Crystal record: Pb3Zn2S4Te (R3m)

Pb3Zn2S4Te was built from Cd3Zn2S4Te (R3m; itself made from CdS by substitution) by replacing Cd by Pb.

How was it computed?
r2SCAN: meta-GGA DFT, gave the structure
PBEsol: plane-wave DFT, relaxed for itself
PET-MAD-S 1.6: machine-learned potential, relaxed for itself

Computing times, on virtual CPUs of a shared Intel Xeon server
Method | k-points | One run
r2SCAN | 7×7×7 | 3.9 min on 6 CPUs
PBEsol | 7×7×7 | 7.6 min on 4 CPUs
r2SCAN+rVV10 | 7×7×7 | 5.6 min on 2 CPUs
HISS | 4×4×4 | 2.5 min on 8 CPUs
PET-MAD-S 1.6 | n/a | 1 s on 1 CPU
One run is the wall time to compute the 10-atom cell from scratch, at fixed geometry with those k-points, plus any analysis of its bands, orbitals and charges, which differs between methods. Semilocal runs correct the energies, forces and stresses of HISS for a coarse k-mesh, and a single run's time leaves them out.

The cell's proportions changed by 23% as it relaxed. A machine-learned potential finds that this structure, once disturbed, distorts and gains at least 100 meV per atom. The formation energy's elemental references include the S8 molecule.

Where are the atoms?
The crystal is trigonal (R3m). Its primitive cell in POSCAR format:
Pb3Zn2S4Te
1.0
-4.0768 0 0
2.0384 -3.5306 0
2.0384 1.1769 20.7312
S Zn Pb Te
4 2 3 1
Direct
0.0842 0.0421 0.1263
0.9008 0.4504 0.3512
0.5068 0.2534 0.7602
0.2683 0.6342 0.9025
0.4299 0.2149 0.6448
0.1903 0.5951 0.7854
0.9807 0.9903 0.971
0.7966 0.3983 0.1948
0.613 0.8065 0.4195
0.7295 0.8648 0.5943

What does the calculation predict?
Method | Formation energy (eV/atom) | Volume per atom (Å³) | Highest TO phonon at Γ (cm⁻¹)
r2SCAN | −0.559 | 29.84 | 306
PBEsol | −0.404 | 28.87 | 309
PET-MAD-S 1.6 | −0.580 | 29.98 | 300

It has no band gap in r2SCAN.

What is known of its stability?
At 0 K, r2SCAN finds a vibration that is very soft or unstable.